Relaxed structures: Mg3FeB8

Biaxial strain was applied to Mg3FeB8 in the (001) plane. Positive strain is tensile. Indices refer to the conventional cell of the ordered crystal (Cmmm). On the hexagonal axes of the simpler crystal in which Mg and Fe aren't told apart, (001) is of the type {11-20}. The atoms and the rest of the lattice relaxed, so that the only stress is the imposed one.

Mg3FeB8 (Cmmm), spin-polarized, relaxed in r2SCAN (VASP) (doubtful):
{"group": "Cmmm", "cell": {"a": 6.798, "b": 10.525, "c": 3.037}, "sites": [["B", "8p", 0.2449, 0.3346, 0], ["B", "8q", 0.2407, 0.4181, 0.5], ["Fe", "2b", 0, 0.5, 0], ["Mg", "2a", 0, 0, 0], ["Mg", "4j", 0, 0.2489, 0.5]]}

Mg3FeB8 (Cmmm), +0.5% biaxial strain in the (001) plane, spin-polarized, relaxed in PBE (VASP):
{"group": "Cmmm", "cell": {"a": 6.781, "b": 10.554, "c": 3.025}, "sites": [["B", "8p", 0.2423, 0.3352, 0], ["B", "8q", 0.2356, 0.4189, 0.5], ["Fe", "2b", 0, 0.5, 0], ["Mg", "2a", 0, 0, 0], ["Mg", "4j", 0, 0.2468, 0.5]]}

Mg3FeB8 (Cmmm), +0.5% biaxial strain in the (001) plane, spin-polarized, relaxed in r2SCAN (VASP) (doubtful):
{"group": "Cmmm", "cell": {"a": 6.831, "b": 10.578, "c": 3.034}, "sites": [["B", "8p", 0.245, 0.3345, 0], ["B", "8q", 0.2407, 0.4183, 0.5], ["Fe", "2b", 0, 0.5, 0], ["Mg", "2a", 0, 0, 0], ["Mg", "4j", 0, 0.2492, 0.5]]}

Mg3FeB8 (Cmmm), +1% biaxial strain in the (001) plane, spin-polarized, relaxed in PBE (VASP):
{"group": "Cmmm", "cell": {"a": 6.814, "b": 10.606, "c": 3.022}, "sites": [["B", "8p", 0.2426, 0.335, 0], ["B", "8q", 0.2358, 0.4191, 0.5], ["Fe", "2b", 0, 0.5, 0], ["Mg", "2a", 0, 0, 0], ["Mg", "4j", 0, 0.2473, 0.5]]}

Mg3FeB8 (Cmmm), +1% biaxial strain in the (001) plane, spin-polarized, relaxed in r2SCAN (VASP) (doubtful):
{"group": "Cmmm", "cell": {"a": 6.865, "b": 10.631, "c": 3.031}, "sites": [["B", "8p", 0.2451, 0.3343, 0], ["B", "8q", 0.2407, 0.4184, 0.5], ["Fe", "2b", 0, 0.5, 0], ["Mg", "2a", 0, 0, 0], ["Mg", "4j", 0, 0.2494, 0.5]]}

Mg3FeB8 (Cmmm), +1.5% biaxial strain in the (001) plane, spin-polarized, relaxed in PBE (VASP):
{"group": "Cmmm", "cell": {"a": 6.848, "b": 10.659, "c": 3.018}, "sites": [["B", "8p", 0.243, 0.3347, 0], ["B", "8q", 0.236, 0.4192, 0.5], ["Fe", "2b", 0, 0.5, 0], ["Mg", "2a", 0, 0, 0], ["Mg", "4j", 0, 0.2477, 0.5]]}

Mg3FeB8 (Cmmm), +1.5% biaxial strain in the (001) plane, spin-polarized, relaxed in r2SCAN (VASP) (doubtful):
{"group": "Cmmm", "cell": {"a": 6.899, "b": 10.683, "c": 3.027}, "sites": [["B", "8p", 0.2453, 0.3341, 0], ["B", "8q", 0.2406, 0.4186, 0.5], ["Fe", "2b", 0, 0.5, 0], ["Mg", "2a", 0, 0, 0], ["Mg", "4j", 0, 0.2497, 0.5]]}

Mg3FeB8 (Cmmm), +1.5% biaxial strain in the (001) plane, other dimensions held, spin-polarized, relaxed in PBE (VASP):
{"group": "Cmmm", "cell": {"a": 6.848, "b": 10.659, "c": 3.029}, "sites": [["B", "8p", 0.2429, 0.3348, 0], ["B", "8q", 0.2361, 0.4191, 0.5], ["Fe", "2b", 0, 0.5, 0], ["Mg", "2a", 0, 0, 0], ["Mg", "4j", 0, 0.2477, 0.5]]}

Mg3FeB8 (Cmmm), +1.5% biaxial strain in the (001) plane, other dimensions held, spin-polarized, relaxed in r2SCAN (VASP) (doubtful):
{"group": "Cmmm", "cell": {"a": 6.899, "b": 10.683, "c": 3.037}, "sites": [["B", "8p", 0.2452, 0.3343, 0], ["B", "8q", 0.2407, 0.4185, 0.5], ["Fe", "2b", 0, 0.5, 0], ["Mg", "2a", 0, 0, 0], ["Mg", "4j", 0, 0.2496, 0.5]]}
